Relaxed structures: Au3AgIn5

Films of Au3AgIn5 with (100) faces were cut to different thicknesses. Each has the bulk's composition, and bare surfaces. Indices refer to the conventional cell of the ordered crystal (I-4m2). On the cubic axes of the simpler crystal in which Ag and In aren't told apart, (100) is of the type {110}. The in-plane lattice was held at the bulk's, and all atoms relaxed.

The (100) surface of Au3AgIn5 (I-4m2), 4.6 Å film, relaxed in r2SCAN:
18
Lattice="4.633 0 0 0 19.366 0 0 0 15.3036" pbc="T T F"
In 0 2.538 5.982
Au 2.316 0.949 6.205
In 0 10.489 6.194
Au 2.316 11.993 6.426
In 0 13.559 6.585
In 0 18.807 6.585
In 0 7.672 6.887
Ag 0 4.926 7.524
Au 0 16.215 7.481
Au 2.316 6.532 7.823
Ag 2.316 14.609 7.779
In 2.316 17.355 8.417
In 2.316 3.876 8.719
In 2.316 9.124 8.718
Au 0 2.31 8.878
In 2.316 0.806 9.11
Au 0 10.632 9.099
In 2.316 12.221 9.322

The (100) surface of Au3AgIn5 (I-4m2), 4.6 Å film, relaxed in PBEsol:
18
Lattice="4.6071 0 0 0 19.1891 0 0 0 15.3036" pbc="T T F"
In 0 2.528 5.949
In 0 10.369 5.926
Au 2.304 1.051 6.375
Au 2.304 11.788 6.408
In 0 7.613 6.84
In 0 13.295 6.91
In 0 18.786 7.08
Ag 0 4.882 7.554
Au 2.304 6.444 7.653
Ag 2.304 14.476 7.749
Au 0 16.039 7.651
In 2.304 9.191 8.224
In 2.304 3.7 8.393
In 2.304 17.208 8.464
Au 0 2.194 8.895
Au 0 10.645 8.929
In 2.304 0.775 9.378
In 2.304 12.122 9.354

The (100) surface of Au3AgIn5 (I-4m2), 6.9 Å film, relaxed in r2SCAN:
27
Lattice="4.633 0 0 0 19.366 0 0 0 17.6072" pbc="T T F"
In 0 11.213 6.065
In 0 17.515 6.246
Au 2.316 12.813 6.289
In 0 1.435 6.383
Au 2.316 19.132 6.44
In 0 8.19 6.468
In 0 14.378 6.619
Au 2.316 6.7 6.846
Ag 0 5.226 7.214
In 2.316 1.349 8.804
Au 0 2.881 8.804
In 2.316 4.586 8.804
In 2.316 8.632 8.804
Au 0 10.151 8.804
In 2.316 11.705 8.804
Ag 2.316 14.518 8.804
Au 0 16.174 8.804
In 2.316 17.608 8.804
Ag 0 5.226 10.393
Au 2.316 6.7 10.761
In 0 14.378 10.988
In 0 8.19 11.139
In 0 1.435 11.224
Au 2.316 19.132 11.167
Au 2.316 12.813 11.318
In 0 17.515 11.361
In 0 11.213 11.542

The (100) surface of Au3AgIn5 (I-4m2), 6.9 Å film, relaxed in PBEsol:
27
Lattice="4.6071 0 0 0 19.1891 0 0 0 17.6072" pbc="T T F"
In 0 11.098 6.076
Au 2.304 12.684 6.287
In 0 17.351 6.264
In 0 1.411 6.418
Au 2.304 18.961 6.432
In 0 8.115 6.5
In 0 14.216 6.683
Au 2.304 6.638 6.849
Ag 0 5.203 7.252
In 2.304 1.334 8.804
Au 0 2.866 8.804
In 2.304 4.552 8.804
In 2.304 8.557 8.804
Au 0 10.07 8.804
In 2.304 11.615 8.804
Ag 2.304 14.402 8.804
Au 0 16.036 8.804
In 2.304 17.455 8.804
Ag 0 5.203 10.355
Au 2.304 6.638 10.758
In 0 14.216 10.925
In 0 8.115 11.107
In 0 1.411 11.189
Au 2.304 18.961 11.175
Au 2.304 12.684 11.32
In 0 17.351 11.344
In 0 11.098 11.531

The (100) surface of Au3AgIn5 (I-4m2), 9.2 Å film, relaxed in r2SCAN:
36
Lattice="4.633 0 0 0 19.366 0 0 0 19.9107" pbc="T T F"
In 0 1.225 6.059
In 0 17.349 6.241
In 0 8.423 6.269
Au 2.316 18.953 6.33
Au 2.316 6.948 6.555
In 0 11.325 6.636
In 0 14.444 6.693
Ag 0 5.476 6.867
Au 2.316 12.938 6.853
Au 0 3.06 8.21
In 2.316 1.509 8.363
In 2.316 4.78 8.489
In 2.316 17.493 8.718
In 2.316 8.32 8.906
Au 0 16.01 9.032
Au 0 9.824 9.093
In 2.316 11.466 9.196
Ag 2.316 14.434 9.356
Ag 0 4.751 10.555
In 0 1.783 10.714
Au 2.316 0.141 10.817
Au 2.316 6.327 10.879
In 0 18.003 11.005
In 0 7.81 11.193
In 0 14.463 11.422
In 0 11.192 11.547
Au 2.316 12.743 11.701
Ag 2.316 15.159 13.044
Au 0 3.255 13.057
In 2.316 4.761 13.217
In 2.316 1.642 13.275
Au 0 16.631 13.356
Au 0 9.27 13.58
In 2.316 18.106 13.641
In 2.316 7.666 13.67
In 2.316 10.908 13.852

The (100) surface of Au3AgIn5 (I-4m2), 9.2 Å film, relaxed in PBEsol:
36
Lattice="4.6071 0 0 0 19.1891 0 0 0 19.9107" pbc="T T F"
In 0 1.207 6.148
In 0 8.324 6.295
In 0 17.199 6.321
Au 2.304 18.788 6.374
Au 2.304 6.855 6.519
In 0 11.221 6.616
Au 2.304 12.816 6.843
In 0 14.31 6.78
Ag 0 5.428 6.898
Au 0 3.051 8.251
In 2.304 1.499 8.42
In 2.304 4.742 8.487
In 2.304 17.342 8.759
In 2.304 8.235 8.857
Au 0 9.732 9.051
Au 0 15.876 9.073
In 2.304 11.362 9.174
Ag 2.304 14.306 9.327
Ag 0 4.711 10.584
In 0 1.768 10.737
Au 2.304 6.282 10.838
Au 2.304 0.138 10.859
In 0 17.83 11.054
In 0 7.748 11.151
In 0 14.337 11.424
In 0 11.094 11.49
Au 2.304 12.646 11.66
Ag 2.304 15.023 13.013
Au 0 3.221 13.067
In 2.304 4.716 13.131
In 2.304 1.626 13.295
Au 0 16.45 13.392
Au 0 9.194 13.537
In 2.304 7.605 13.59
In 2.304 17.918 13.616
In 2.304 10.801 13.763
